Computed properties of Lu2Sc3Ga2N7 (I4mm)

Lu2Sc3Ga2N7 was built from Y2Sc3Ga2N7 (I4mm; itself made from ScN by substitution) by replacing Y by Lu.

We optimised the atoms and lattice with plane-wave r2SCAN in VASP, keeping the symmetry. We then ran the hybrid HSE06 (VASP) on the result. For comparison we relaxed it with PBEsol (VASP).

Computing times, on virtual CPUs of a shared Intel Xeon server
Method | k-points | One run
r2SCAN (VASP) | 10×10×10 | 4.4 min on 16 CPUs
PBEsol (VASP) | 10×10×10 | 3.5 min on 12 CPUs
MS0 (VASP) | 10×10×10 | 9.1 min on 6 CPUs
HSE06 (VASP) | 5×5×5 | 3.8 h on 16 CPUs
One run is the wall time to compute the 14-atom cell from scratch, at fixed geometry with those k-points, plus any analysis of its bands, orbitals and charges, which differs between methods. Semilocal runs correct the energies, forces and stresses of HSE06 (VASP) for a coarse k-mesh, and a single run's time leaves them out.

A machine-learned potential finds that this structure, once disturbed, distorts and gains at least 13 meV per atom. The HSE06 k-mesh is coarse, which can put its gap about 0.1 eV off.

Property | r2SCAN | HSE06 | PBEsol
Band gap (eV) | 0.32 | 1.05 | 0.00
Formation energy (eV/atom) | −1.514 | n/a | −1.419
Volume per atom (Å³) | 11.63 | n/a | 11.41
Harmonic-mean electron mass (m_e) | 0.215 | n/a | n/a
Harmonic-mean hole mass (m_e) | 0.34 | n/a | n/a

In r2SCAN the gap is direct; the valence edge is mainly N p and Lu f; the conduction edge is mainly Sc d and Lu d.

At 0 K, the machine-learned potential MACE-MPA-0 finds it unstable, with imaginary vibration at the zone centre (down to 176i cm⁻¹).

data_Lu2Sc3Ga2N7
_symmetry_space_group_name_H-M 'I4mm'
_symmetry_Int_Tables_number 107
_cell_length_a 3.222
_cell_length_b 3.222
_cell_length_c 31.353
_cell_angle_alpha 90
_cell_angle_beta 90
_cell_angle_gamma 90
loop_
_atom_site_label
_atom_site_fract_x
_atom_site_fract_y
_atom_site_fract_z
N1 0 0 0.076
N2 0 0 0.6479
N3 0 0 0.2154
N4 0 0 0.7839
N5 0 0 0.3521
N6 0 0 0.9241
N7 0 0 0.5026
Sc1 0 0 0.5757
Sc2 0 0 0.1475
Sc3 0 0 0.2834
Ga1 0 0 0.715
Ga2 0 0 0.8518
Lu1 0 0 0.0015
Lu2 0 0 0.4231

Lu has 6 N at 2.23 to 2.49 Å; Sc has 6 N at 2.13 to 2.29 Å; Ga has 6 N at 2.10 to 2.28 Å.